Trigonal MgCd2HgO4 from first principles

MgCd2HgO4 was built from MgCd2ZnO4 (R3m; itself made from ZnO by substitution) by replacing Zn by Hg.

How was it computed?
VASP relaxed the cell in PBEsol, with PBE PAW potentials (O, Mg, Cd, Hg), a 520 eV cutoff, Gaussian smearing of 0.1 eV. A copy was also relaxed with the machine-learned potential CHGNet 0.3.0.

Computing times, on virtual CPUs of a shared server
Method | k-points | Work | Runs | Total CPU time
PBEsol (VASP) | 13×13×13 | 4 cells of 8 atoms, relaxed | 40 | 7.8 h
CHGNet 0.3.0 | n/a | 4 cells of 8 atoms, relaxed, with phonons and elastic constants | 276 | 4.1 min
This crystal was computed as one of a series. A total includes any relaxation, mostly from another method's geometry, and further runs for band edges, spin states, other properties or references, whose cells and meshes can differ.

What does the calculation predict?
Method | Formation energy (eV/atom) | Volume per atom (Å³) | Bulk modulus (GPa)
PBEsol | −1.200 | 15.43 | n/a
CHGNet 0.3.0 | n/a | 16.28 | 91

It has no band gap in PBEsol.

What is known of its stability?
At 0 K, CHGNet 0.3.0 finds no imaginary vibration in a supercell of 32 atoms.

Where are the atoms?
The crystal is trigonal (R3m). Its primitive cell in JSON:
{"lattice_angstrom": [[-1.7356, 3.0061, 0.0], [3.4711, 0.0, 0.0], [-1.7356, -1.002, -11.8295]], "species": ["O", "O", "O", "O", "Mg", "Hg", "Cd", "Cd"], "fractional": [[0.693, 0.386, 0.0789], [0.4452, 0.8903, 0.3355], [0.1821, 0.3643, 0.5464], [0.9347, 0.8695, 0.8042], [0.5, 0.9999, 0.4999], [0.9972, 0.9943, 0.9915], [0.754, 0.5079, 0.2619], [0.2439, 0.4878, 0.7316]]}

Mg has 4 O at 1.94 to 2.08 Å; Cd has 4 O at 2.16 to 2.19 Å; Hg has 4 O at 2.21 to 2.26 Å.